Relaxed structures: TiNbSiGe

Biaxial strain was applied to TiNbSiGe in the (001) plane. Positive strain is tensile. Indices refer to the conventional cell of the ordered crystal (Pmm2). The atoms and the rest of the lattice relaxed, so that the only stress is the imposed one.

TiNbSiGe (Pmm2), relaxed in r2SCAN (VASP):
{"group": "Pmm2", "cell": {"a": 3.585, "b": 7.581, "c": 4.658}, "sites": [["Ge", "1a", 0, 0, 0.4607], ["Ge", "1c", 0.5, 0, 0.9517], ["Nb", "2h", 0.5, 0.2658, 0.4704], ["Si", "1b", 0, 0.5, 0.3631], ["Si", "1d", 0.5, 0.5, 0.9499], ["Ti", "2g", 0, 0.2475, 0.9639]]}

TiNbSiGe (Pmm2), relaxed in PBE (CP2K):
{"group": "Pmm2", "cell": {"a": 3.593, "b": 7.654, "c": 4.695}, "sites": [["Ge", "1a", 0, 0, 0.4531], ["Ge", "1c", 0.5, 0, 0.9484], ["Nb", "2h", 0.5, 0.2671, 0.4728], ["Si", "1b", 0, 0.5, 0.371], ["Si", "1d", 0.5, 0.5, 0.944], ["Ti", "2g", 0, 0.2498, 0.9659]]}

TiNbSiGe (Pmm2), -2% biaxial strain in the (001) plane, relaxed in r2SCAN (VASP):
{"group": "Pmm2", "cell": {"a": 3.513, "b": 7.429, "c": 4.735}, "sites": [["Ge", "1a", 0, 0, 0.4593], ["Ge", "1c", 0.5, 0, 0.9499], ["Nb", "2h", 0.5, 0.2645, 0.4739], ["Si", "1b", 0, 0.5, 0.3566], ["Si", "1d", 0.5, 0.5, 0.9498], ["Ti", "2g", 0, 0.2474, 0.9653]]}

TiNbSiGe (Pmm2), -2% biaxial strain in the (001) plane, relaxed in PBEsol (VASP):
{"group": "Pmm2", "cell": {"a": 3.486, "b": 7.419, "c": 4.682}, "sites": [["Ge", "1a", 0, 0, 0.4522], ["Ge", "1c", 0.5, 0, 0.9477], ["Nb", "2h", 0.5, 0.264, 0.4766], ["Si", "1b", 0, 0.5, 0.3632], ["Si", "1d", 0.5, 0.5, 0.9421], ["Ti", "2g", 0, 0.248, 0.9678]]}

TiNbSiGe (Pmm2), -2% biaxial strain in the (001) plane, relaxed in PBE (CP2K):
{"group": "Pmm2", "cell": {"a": 3.521, "b": 7.501, "c": 4.782}, "sites": [["Ge", "1a", 0, 0, 0.4478], ["Ge", "1c", 0.5, 0, 0.9426], ["Nb", "2h", 0.5, 0.266, 0.4796], ["Si", "1b", 0, 0.5, 0.3629], ["Si", "1d", 0.5, 0.5, 0.9429], ["Ti", "2g", 0, 0.2493, 0.9694]]}

TiNbSiGe (Pmm2), -1% biaxial strain in the (001) plane, relaxed in r2SCAN (VASP):
{"group": "Pmm2", "cell": {"a": 3.549, "b": 7.505, "c": 4.697}, "sites": [["Ge", "1a", 0, 0, 0.4602], ["Ge", "1c", 0.5, 0, 0.9511], ["Nb", "2h", 0.5, 0.265, 0.4718], ["Si", "1b", 0, 0.5, 0.3602], ["Si", "1d", 0.5, 0.5, 0.9499], ["Ti", "2g", 0, 0.2476, 0.9645]]}

TiNbSiGe (Pmm2), -1% biaxial strain in the (001) plane, relaxed in PBEsol (VASP):
{"group": "Pmm2", "cell": {"a": 3.521, "b": 7.495, "c": 4.639}, "sites": [["Ge", "1a", 0, 0, 0.4553], ["Ge", "1c", 0.5, 0, 0.9512], ["Nb", "2h", 0.5, 0.2642, 0.4727], ["Si", "1b", 0, 0.5, 0.3684], ["Si", "1d", 0.5, 0.5, 0.9425], ["Ti", "2g", 0, 0.2484, 0.9656]]}

TiNbSiGe (Pmm2), -1% biaxial strain in the (001) plane, relaxed in PBE (CP2K):
{"group": "Pmm2", "cell": {"a": 3.557, "b": 7.577, "c": 4.736}, "sites": [["Ge", "1a", 0, 0, 0.4525], ["Ge", "1c", 0.5, 0, 0.9477], ["Nb", "2h", 0.5, 0.2663, 0.475], ["Si", "1b", 0, 0.5, 0.3669], ["Si", "1d", 0.5, 0.5, 0.9429], ["Ti", "2g", 0, 0.2496, 0.967]]}

TiNbSiGe (Pmm2), +1% biaxial strain in the (001) plane, relaxed in r2SCAN (VASP):
{"group": "Pmm2", "cell": {"a": 3.621, "b": 7.657, "c": 4.618}, "sites": [["Ge", "1a", 0, 0, 0.4598], ["Ge", "1c", 0.5, 0, 0.9514], ["Nb", "2h", 0.5, 0.2671, 0.4696], ["Si", "1b", 0, 0.5, 0.3654], ["Si", "1d", 0.5, 0.5, 0.9504], ["Ti", "2g", 0, 0.2472, 0.9639]]}

TiNbSiGe (Pmm2), +1% biaxial strain in the (001) plane, relaxed in PBEsol (VASP):
{"group": "Pmm2", "cell": {"a": 3.592, "b": 7.646, "c": 4.559}, "sites": [["Ge", "1a", 0, 0, 0.4575], ["Ge", "1c", 0.5, 0, 0.9535], ["Nb", "2h", 0.5, 0.2658, 0.4684], ["Si", "1b", 0, 0.5, 0.3762], ["Si", "1d", 0.5, 0.5, 0.9441], ["Ti", "2g", 0, 0.2486, 0.9629]]}

TiNbSiGe (Pmm2), +1% biaxial strain in the (001) plane, relaxed in PBE (CP2K):
{"group": "Pmm2", "cell": {"a": 3.629, "b": 7.73, "c": 4.656}, "sites": [["Ge", "1a", 0, 0, 0.4531], ["Ge", "1c", 0.5, 0, 0.9481], ["Nb", "2h", 0.5, 0.2683, 0.4715], ["Si", "1b", 0, 0.5, 0.3743], ["Si", "1d", 0.5, 0.5, 0.9449], ["Ti", "2g", 0, 0.2498, 0.9653]]}

TiNbSiGe (Pmm2), +2% biaxial strain in the (001) plane, relaxed in r2SCAN (VASP):
{"group": "Pmm2", "cell": {"a": 3.657, "b": 7.732, "c": 4.575}, "sites": [["Ge", "1a", 0, 0, 0.4595], ["Ge", "1c", 0.5, 0, 0.9512], ["Nb", "2h", 0.5, 0.2688, 0.469], ["Si", "1b", 0, 0.5, 0.367], ["Si", "1d", 0.5, 0.5, 0.9504], ["Ti", "2g", 0, 0.2468, 0.964]]}

TiNbSiGe (Pmm2), +2% biaxial strain in the (001) plane, relaxed in PBEsol (VASP):
{"group": "Pmm2", "cell": {"a": 3.628, "b": 7.722, "c": 4.516}, "sites": [["Ge", "1a", 0, 0, 0.4575], ["Ge", "1c", 0.5, 0, 0.9532], ["Nb", "2h", 0.5, 0.2675, 0.4673], ["Si", "1b", 0, 0.5, 0.3791], ["Si", "1d", 0.5, 0.5, 0.9448], ["Ti", "2g", 0, 0.2482, 0.9624]]}

TiNbSiGe (Pmm2), +2% biaxial strain in the (001) plane, relaxed in PBE (CP2K):
{"group": "Pmm2", "cell": {"a": 3.665, "b": 7.807, "c": 4.615}, "sites": [["Ge", "1a", 0, 0, 0.4524], ["Ge", "1c", 0.5, 0, 0.9468], ["Nb", "2h", 0.5, 0.27, 0.4709], ["Si", "1b", 0, 0.5, 0.3767], ["Si", "1d", 0.5, 0.5, 0.9457], ["Ti", "2g", 0, 0.2494, 0.9653]]}

TiNbSiGe (Pmm2), +2% biaxial strain in the (001) plane, other dimensions held, relaxed in r2SCAN (VASP):
{"group": "Pmm2", "cell": {"a": 3.657, "b": 7.732, "c": 4.658}, "sites": [["Ge", "1a", 0, 0, 0.4572], ["Ge", "1c", 0.5, 0, 0.946], ["Nb", "2h", 0.5, 0.2684, 0.4718], ["Si", "1b", 0, 0.5, 0.3629], ["Si", "1d", 0.5, 0.5, 0.9509], ["Ti", "2g", 0, 0.2463, 0.9667]]}

TiNbSiGe (Pmm2), +2% biaxial strain in the (001) plane, other dimensions held, relaxed in PBEsol (VASP):
{"group": "Pmm2", "cell": {"a": 3.628, "b": 7.722, "c": 4.598}, "sites": [["Ge", "1a", 0, 0, 0.4548], ["Ge", "1c", 0.5, 0, 0.9489], ["Nb", "2h", 0.5, 0.2672, 0.4706], ["Si", "1b", 0, 0.5, 0.3737], ["Si", "1d", 0.5, 0.5, 0.9444], ["Ti", "2g", 0, 0.2479, 0.9655]]}

TiNbSiGe (Pmm2), +2% biaxial strain in the (001) plane, other dimensions held, relaxed in PBE (CP2K):
{"group": "Pmm2", "cell": {"a": 3.665, "b": 7.807, "c": 4.696}, "sites": [["Ge", "1a", 0, 0, 0.4471], ["Ge", "1c", 0.5, 0, 0.9392], ["Nb", "2h", 0.5, 0.27, 0.4749], ["Si", "1b", 0, 0.5, 0.3739], ["Si", "1d", 0.5, 0.5, 0.9463], ["Ti", "2g", 0, 0.2493, 0.9689]]}
